Relaxed structures: SnGeO2

One point defect at a time was put into strained SnGeO2: Ge-on-Sn antisite; H interstitial. The perfect cell has 32 atoms. Its lattice was held, and the atoms relaxed.

SnGeO2 (P4/nmm), under -0.75% of biaxial strain in the (001) plane, relaxed in rev-vdW-DF2 (VASP):
{"group": "P4/nmm", "origin": 2, "cell": {"a": 3.701, "c": 9.265}, "sites": [["Ge", "2c", 0.25, 0.25, 0.8922], ["O", "2a", 0.25, 0.75, 0], ["O", "2b", 0.25, 0.75, 0.5], ["Sn", "2c", 0.25, 0.25, 0.3694]]}

A neutral Ge-on-Sn antisite in SnGeO2 (P4/nmm), under -0.75% of biaxial strain in the (001) plane, 32-atom cell, relaxed in rev-vdW-DF2 (VASP):
{"group": "I4mm", "cell": {"a": 7.403, "c": 18.53}, "sites": [["Ge", "2a", 0, 0, 0.1814], ["Ge", "2a", 0, 0, 0.4286], ["Ge", "2a", 0, 0, 0.9285], ["Ge", "4b", 0, 0.5, 0.4285], ["Ge", "8c", 0.2497, 0.2497, 0.3205], ["O", "8d", 0, 0.2432, 0.1273], ["O", "8d", 0, 0.2496, 0.3747], ["O", "8d", 0, 0.2503, 0.8746], ["O", "8d", 0, 0.2525, 0.625], ["Sn", "2a", 0, 0, 0.6901], ["Sn", "4b", 0, 0.5, 0.1917], ["Sn", "8c", 0.2482, 0.2482, 0.0606]]}

A neutral H interstitial in SnGeO2 (P4/nmm), under -0.75% of biaxial strain in the (001) plane, 32-atom cell, relaxed in rev-vdW-DF2 (VASP):
{"group": "I4mm", "cell": {"a": 7.403, "c": 18.53}, "sites": [["Ge", "2a", 0, 0, 0.0918], ["Ge", "2a", 0, 0, 0.5656], ["Ge", "4b", 0, 0.5, 0.0649], ["Ge", "8c", 0.2412, 0.2412, 0.6797], ["H", "2a", 0, 0, 0.0087], ["O", "8d", 0, 0.2446, 0.1236], ["O", "8d", 0, 0.2495, 0.3711], ["O", "8d", 0, 0.2503, 0.8724], ["O", "8d", 0, 0.251, 0.6227], ["Sn", "2a", 0, 0, 0.3048], ["Sn", "2a", 0, 0, 0.8074], ["Sn", "4b", 0, 0.5, 0.3061], ["Sn", "8c", 0.248, 0.248, 0.4373]]}
